Relaxed structures: NaAcPb2S4

The Na and Pb atoms of NaAcPb2S4 were arranged in different patterns on the sites that they share. All patterns used one cell of 16 atoms with 6 of these sites, and the atoms and the lattice relaxed.

NaAcPb2S4 (Fmmm), relaxed in HSE06 (VASP):
{"group": "Fmmm", "cell": {"a": 8.435, "b": 8.437, "c": 12.007}, "sites": [["Ac", "4b", 0, 0, 0.5], ["Na", "4a", 0, 0, 0], ["Pb", "8f", 0.25, 0.25, 0.25], ["S", "8e", 0.25, 0.25, 0], ["S", "8i", 0, 0, 0.2529]]}

NaAcPb2S4 (Fmmm), relaxed in PBEsol (VASP):
{"group": "Fmmm", "cell": {"a": 8.361, "b": 8.363, "c": 11.863}, "sites": [["Ac", "4b", 0, 0, 0.5], ["Na", "4a", 0, 0, 0], ["Pb", "8f", 0.25, 0.25, 0.25], ["S", "8e", 0.25, 0.25, 0], ["S", "8i", 0, 0, 0.2513]]}

NaAcPb2S4 (Fmmm), relaxed in r2SCAN (VASP):
{"group": "Fmmm", "cell": {"a": 8.45, "b": 8.453, "c": 12.001}, "sites": [["Ac", "4b", 0, 0, 0.5], ["Na", "4a", 0, 0, 0], ["Pb", "8f", 0.25, 0.25, 0.25], ["S", "8e", 0.25, 0.25, 0], ["S", "8i", 0, 0, 0.2514]]}

NaAcPb2S4 (F222), relaxed in HSE06 (VASP):
{"group": "F222", "cell": {"a": 8.469, "b": 8.472, "c": 11.892}, "sites": [["Ac", "4b", 0, 0, 0.5], ["Na", "4d", 0.25, 0.25, 0.75], ["Pb", "4a", 0, 0, 0], ["Pb", "4c", 0.25, 0.25, 0.25], ["S", "8g", 0, 0, 0.2524], ["S", "8h", 0.25, 0.25, 0.5007]]}

NaAcPb2S4 (started in F222), relaxed in PBEsol (VASP):
{"group": "I-4m2", "cell": {"a": 5.933, "c": 11.784}, "sites": [["Ac", "2b", 0, 0, 0.5], ["Na", "2c", 0, 0.5, 0.25], ["Pb", "2a", 0, 0, 0], ["Pb", "2d", 0, 0.5, 0.75], ["S", "4e", 0, 0, 0.2519], ["S", "4f", 0, 0.5, 0.0013]]}

NaAcPb2S4 (F222), relaxed in r2SCAN (VASP):
{"group": "F222", "cell": {"a": 8.484, "b": 8.486, "c": 11.9}, "sites": [["Ac", "4b", 0, 0, 0.5], ["Na", "4d", 0.25, 0.25, 0.75], ["Pb", "4a", 0, 0, 0], ["Pb", "4c", 0.25, 0.25, 0.25], ["S", "8g", 0, 0, 0.2519], ["S", "8h", 0.25, 0.25, 0.5018]]}

NaAcPb2S4 (Cccm), relaxed in PBEsol (VASP):
{"group": "Cccm", "cell": {"a": 8.421, "b": 11.772, "c": 8.407}, "sites": [["Ac", "4f", 0.25, 0.25, 0.5], ["Na", "4a", 0, 0, 0.25], ["Pb", "4b", 0, 0.5, 0.25], ["Pb", "4e", 0.25, 0.25, 0], ["S", "8h", 0, 0.2479, 0.25], ["S", "8l", 0.249, 0.4981, 0.5]]}

NaAcPb2S4 (Cccm), relaxed in r2SCAN (VASP):
{"group": "Cccm", "cell": {"a": 8.51, "b": 11.889, "c": 8.503}, "sites": [["Ac", "4f", 0.25, 0.25, 0.5], ["Na", "4a", 0, 0, 0.25], ["Pb", "4b", 0, 0.5, 0.25], ["Pb", "4e", 0.25, 0.25, 0], ["S", "8h", 0, 0.2474, 0.25], ["S", "8l", 0.2495, 0.4981, 0.5]]}

NaAcPb2S4 (Cmme), relaxed in PBEsol (VASP):
{"group": "Cmme", "cell": {"a": 8.399, "b": 11.76, "c": 8.434}, "sites": [["Ac", "4g", 0, 0.25, 0.2449], ["Na", "4a", 0.25, 0, 0], ["Pb", "4b", 0.25, 0, 0.5], ["Pb", "4g", 0, 0.25, 0.7583], ["S", "4e", 0.25, 0.25, 0], ["S", "4f", 0.25, 0.25, 0.5], ["S", "8m", 0, 0.0018, 0.2516]]}

NaAcPb2S4 (Cmme), relaxed in r2SCAN (VASP):
{"group": "Cmme", "cell": {"a": 8.492, "b": 11.886, "c": 8.523}, "sites": [["Ac", "4g", 0, 0.25, 0.2446], ["Na", "4a", 0.25, 0, 0], ["Pb", "4b", 0.25, 0, 0.5], ["Pb", "4g", 0, 0.25, 0.7591], ["S", "4e", 0.25, 0.25, 0], ["S", "4f", 0.25, 0.25, 0.5], ["S", "8m", 0, 0.0018, 0.2507]]}
